Relaxed structures: Li2PtGa

In Li2PtGa, every Pt atom was replaced by Pd, Ir or Au. Each began in the structure of Li2PtGa, and the atoms and the lattice relaxed within its symmetry.

Li2PtGa (F-43m), relaxed in LAK (VASP):
{"group": "F-43m", "cell": {"a": 6.079}, "sites": [["Ga", "4c", 0.25, 0.25, 0.25], ["Li", "4b", 0, 0, 0.5], ["Li", "4d", 0.25, 0.25, 0.75], ["Pt", "4a", 0, 0, 0]]}

Li2PdGa (F-43m), relaxed in LAK (VASP):
{"group": "F-43m", "cell": {"a": 6.158}, "sites": [["Ga", "4c", 0.25, 0.25, 0.25], ["Li", "4b", 0, 0, 0.5], ["Li", "4d", 0.25, 0.25, 0.75], ["Pd", "4a", 0, 0, 0]]}

Li2IrGa (F-43m), relaxed in PBEsol (VASP):
{"group": "F-43m", "cell": {"a": 5.92}, "sites": [["Ga", "4c", 0.25, 0.25, 0.25], ["Ir", "4a", 0, 0, 0], ["Li", "4b", 0, 0, 0.5], ["Li", "4d", 0.25, 0.25, 0.75]]}

Li2IrGa (F-43m), relaxed in LDA (GPAW):
{"group": "F-43m", "cell": {"a": 5.876}, "sites": [["Ga", "4c", 0.25, 0.25, 0.25], ["Ir", "4a", 0, 0, 0], ["Li", "4b", 0, 0, 0.5], ["Li", "4d", 0.25, 0.25, 0.75]]}

Li2IrGa (F-43m), relaxed in LAK (VASP):
{"group": "F-43m", "cell": {"a": 5.994}, "sites": [["Ga", "4c", 0.25, 0.25, 0.25], ["Ir", "4a", 0, 0, 0], ["Li", "4b", 0, 0, 0.5], ["Li", "4d", 0.25, 0.25, 0.75]]}

Li2IrGa (F-43m), relaxed in optB88-vdW (SIESTA):
{"group": "F-43m", "cell": {"a": 6.02}, "sites": [["Ga", "4c", 0.25, 0.25, 0.25], ["Ir", "4a", 0, 0, 0], ["Li", "4b", 0, 0, 0.5], ["Li", "4d", 0.25, 0.25, 0.75]]}

Li2AuGa (F-43m), relaxed in LAK (VASP):
{"group": "F-43m", "cell": {"a": 6.255}, "sites": [["Au", "4a", 0, 0, 0], ["Ga", "4c", 0.25, 0.25, 0.25], ["Li", "4b", 0, 0, 0.5], ["Li", "4d", 0.25, 0.25, 0.75]]}
